Relaxed structures: MoWS4

In MoWS4, one S atom in 16 (next to 3 W) was replaced by Cl or As. All runs used one cell of 24 atoms, in which the atoms and the lattice relaxed.

As substituting for S (next to 3 W) in MoWS4 (P-6m2), 1 in 16, relaxed in PBE+D3(BJ) (VASP):
{"group": "P3m1", "cell": {"a": 6.335, "c": 11.947}, "sites": [["As", "1a", 0, 0, 0.6039], ["Mo", "1a", 0, 0, 0.2508], ["Mo", "3d", 0.5, 0.0001, 0.2515], ["S", "1a", 0, 0, 0.8793], ["S", "1b", "1/3", "2/3", 0.1211], ["S", "1b", "1/3", "2/3", 0.3816], ["S", "3d", 0.0026, 0.5013, 0.8812], ["S", "3d", 0.332, 0.166, 0.3814], ["S", "3d", 0.3338, 0.1669, 0.1207], ["S", "3d", 0.5003, 0.0005, 0.6197], ["W", "1b", "1/3", "2/3", 0.7495], ["W", "3d", 0.3347, 0.1674, 0.7501]]}
